Relaxed structures: Zr4C3N

One point defect at a time was put into Zr4C3N: C vacancy; N-on-C antisite; Zr vacancy (next to 4 C and 2 N). The perfect cell has 32 atoms. Its lattice was held, and the atoms relaxed.

A neutral C vacancy in Zr4C3N (Pm-3m), 32-atom cell, relaxed in PBEsol (VASP):
{"group": "I4/mmm", "cell": {"a": 9.286, "c": 9.286}, "sites": [["C", "2b", 0, 0, 0.5], ["C", "4c", 0, 0.5, 0], ["C", "16n", 0, 0.2488, 0.248], ["N", "8h", 0.2487, 0.2487, 0], ["Zr", "4d", 0, 0.5, 0.25], ["Zr", "4e", 0, 0, 0.2582], ["Zr", "8f", 0.25, 0.25, 0.25], ["Zr", "8i", 0, 0.2592, 0], ["Zr", "8j", 0, 0.2497, 0.5]]}

A neutral N-on-C antisite in Zr4C3N (Pm-3m), 32-atom cell, relaxed in PBEsol (VASP):
{"group": "I4/mmm", "cell": {"a": 9.286, "c": 9.286}, "sites": [["C", "2b", 0, 0, 0.5], ["C", "4c", 0, 0.5, 0], ["C", "16n", 0, 0.2495, 0.2493], ["N", "2a", 0, 0, 0], ["N", "8h", 0.2492, 0.2492, 0], ["Zr", "4d", 0, 0.5, 0.25], ["Zr", "4e", 0, 0, 0.2496], ["Zr", "8f", 0.25, 0.25, 0.25], ["Zr", "8i", 0, 0.251, 0], ["Zr", "8j", 0, 0.2496, 0.5]]}

A neutral Zr vacancy (next to 4 C and 2 N) in Zr4C3N (Pm-3m), 32-atom cell, relaxed in PBEsol (VASP):
{"group": "I4/mmm", "cell": {"a": 9.286, "c": 9.286}, "sites": [["C", "8f", 0.25, 0.25, 0.25], ["C", "8i", 0, 0.2604, 0], ["C", "8j", 0, 0.2504, 0.5], ["N", "4d", 0, 0.5, 0.25], ["N", "4e", 0, 0, 0.2638], ["Zr", "2b", 0, 0, 0.5], ["Zr", "4c", 0, 0.5, 0], ["Zr", "8h", 0.2484, 0.2484, 0], ["Zr", "16n", 0, 0.2461, 0.2473]]}
